Relaxed structures: SnGe3Se2S2

Biaxial strain was applied to SnGe3Se2S2 in the (001) plane. Positive strain is tensile. Indices refer to the conventional cell of the ordered crystal (Pm). The atoms and the rest of the lattice relaxed, so that the only stress is the imposed one.

SnGe3Se2S2 (Pm), -1.5% biaxial strain in the (001) plane, relaxed in rev-vdW-DF2 (VASP):
{"group": "Pm", "cell": {"a": 4.271, "b": 3.814, "c": 11.101, "beta": 90.6}, "sites": [["Ge", "1a", 0.1427, 0, 0.8809], ["Ge", "1b", 0.5924, 0.5, 0.6365], ["Ge", "1b", 0.901, 0.5, 0.1235], ["S", "1b", 0.5117, 0.5, 0.8515], ["S", "1b", 0.969, 0.5, 0.3408], ["Se", "1a", 0.0009, 0, 0.6473], ["Se", "1a", 0.4905, 0, 0.134], ["Sn", "1a", 0.3918, 0, 0.3855]]}

SnGe3Se2S2 (Pm), +1.5% biaxial strain in the (001) plane, relaxed in rev-vdW-DF2 (VASP):
{"group": "Pm", "cell": {"a": 4.401, "b": 3.931, "c": 10.955, "beta": 90.34}, "sites": [["Ge", "1a", 0.1471, 0, 0.8812], ["Ge", "1b", 0.5998, 0.5, 0.6348], ["Ge", "1b", 0.8992, 0.5, 0.1239], ["S", "1b", 0.4992, 0.5, 0.8504], ["S", "1b", 0.9778, 0.5, 0.3429], ["Se", "1a", 0.506, 0, 0.1338], ["Se", "1a", 0.9903, 0, 0.6481], ["Sn", "1a", 0.3806, 0, 0.385]]}

SnGe3Se2S2 (Pm), +3% biaxial strain in the (001) plane, relaxed in rev-vdW-DF2 (VASP):
{"group": "Pm", "cell": {"a": 4.466, "b": 3.989, "c": 10.866, "beta": 90.27}, "sites": [["Ge", "1a", 0.1507, 0, 0.8818], ["Ge", "1b", 0.6042, 0.5, 0.6337], ["Ge", "1b", 0.8967, 0.5, 0.1236], ["S", "1b", 0.4939, 0.5, 0.8499], ["S", "1b", 0.9818, 0.5, 0.3435], ["Se", "1a", 0.5126, 0, 0.1337], ["Se", "1a", 0.9854, 0, 0.6484], ["Sn", "1a", 0.3746, 0, 0.3854]]}

SnGe3Se2S2 (Pm), +3% biaxial strain in the (001) plane, other dimensions held, relaxed in rev-vdW-DF2 (VASP):
{"group": "Pm", "cell": {"a": 4.466, "b": 3.989, "c": 11.029, "beta": 90.44}, "sites": [["Ge", "1a", 0.1516, 0, 0.879], ["Ge", "1b", 0.6046, 0.5, 0.6358], ["Ge", "1b", 0.8946, 0.5, 0.1259], ["S", "1b", 0.4964, 0.5, 0.8492], ["S", "1b", 0.9808, 0.5, 0.343], ["Se", "1a", 0.5093, 0, 0.135], ["Se", "1a", 0.9878, 0, 0.649], ["Sn", "1a", 0.3749, 0, 0.3832]]}
